Relaxed structures: Pb4STe3

The S and Te atoms of Pb4STe3 were arranged in different patterns on the sites that they share. All patterns used one cell of 16 atoms with 8 of these sites, and the atoms and the lattice relaxed.

Pb4STe3 (R-3m), relaxed in r2SCAN (VASP):
{"group": "R-3m", "cell": {"a": 4.521, "c": 44.245}, "sites": [["Pb", "6c", 0, 0, 0.123], ["Pb", "6c", 0, 0, 0.3688], ["S", "3a", 0, 0, 0], ["Te", "3b", 0, 0, 0.5], ["Te", "6c", 0, 0, 0.254]]}

Pb4STe3 (R-3m), relaxed in PBEsol (VASP):
{"group": "R-3m", "cell": {"a": 4.459, "c": 43.638}, "sites": [["Pb", "6c", 0, 0, 0.1229], ["Pb", "6c", 0, 0, 0.3685], ["S", "3a", 0, 0, 0], ["Te", "3b", 0, 0, 0.5], ["Te", "6c", 0, 0, 0.2541]]}

Pb4STe3 (R-3m), R3m order with 25% unlike pairs, relaxed in r2SCAN (VASP):
{"group": "R-3m", "cell": {"a": 4.522, "c": 88.471}, "sites": [["Pb", "3a", 0, 0, 0], ["Pb", "3b", 0, 0, 0.5], ["Pb", "6c", 0, 0, 0.1229], ["Pb", "6c", 0, 0, 0.2459], ["Pb", "6c", 0, 0, 0.377], ["S", "6c", 0, 0, 0.4385], ["Te", "6c", 0, 0, 0.0655], ["Te", "6c", 0, 0, 0.1885], ["Te", "6c", 0, 0, 0.3115]]}

Pb4STe3 (R-3m), R3m order with 25% unlike pairs, relaxed in PBEsol (VASP):
{"group": "R-3m", "cell": {"a": 4.459, "c": 87.277}, "sites": [["Pb", "3a", 0, 0, 0], ["Pb", "3b", 0, 0, 0.5], ["Pb", "6c", 0, 0, 0.1229], ["Pb", "6c", 0, 0, 0.2542], ["Pb", "6c", 0, 0, 0.3772], ["S", "6c", 0, 0, 0.0615], ["Te", "6c", 0, 0, 0.1885], ["Te", "6c", 0, 0, 0.3114], ["Te", "6c", 0, 0, 0.4345]]}

Pb4STe3 (R-3m), R3m order with 12% unlike pairs, relaxed in r2SCAN (VASP):
{"group": "R-3m", "cell": {"a": 4.522, "c": 88.473}, "sites": [["Pb", "3a", 0, 0, 0], ["Pb", "3b", 0, 0, 0.5], ["Pb", "6c", 0, 0, 0.123], ["Pb", "6c", 0, 0, 0.2539], ["Pb", "6c", 0, 0, 0.3689], ["S", "6c", 0, 0, 0.3154], ["Te", "6c", 0, 0, 0.0576], ["Te", "6c", 0, 0, 0.1885], ["Te", "6c", 0, 0, 0.4346]]}

Pb4STe3 (R-3m), R3m order with 12% unlike pairs, relaxed in PBEsol (VASP):
{"group": "R-3m", "cell": {"a": 4.459, "c": 87.287}, "sites": [["Pb", "3a", 0, 0, 0], ["Pb", "3b", 0, 0, 0.5], ["Pb", "6c", 0, 0, 0.123], ["Pb", "6c", 0, 0, 0.254], ["Pb", "6c", 0, 0, 0.3687], ["S", "6c", 0, 0, 0.3154], ["Te", "6c", 0, 0, 0.0575], ["Te", "6c", 0, 0, 0.1885], ["Te", "6c", 0, 0, 0.4346]]}
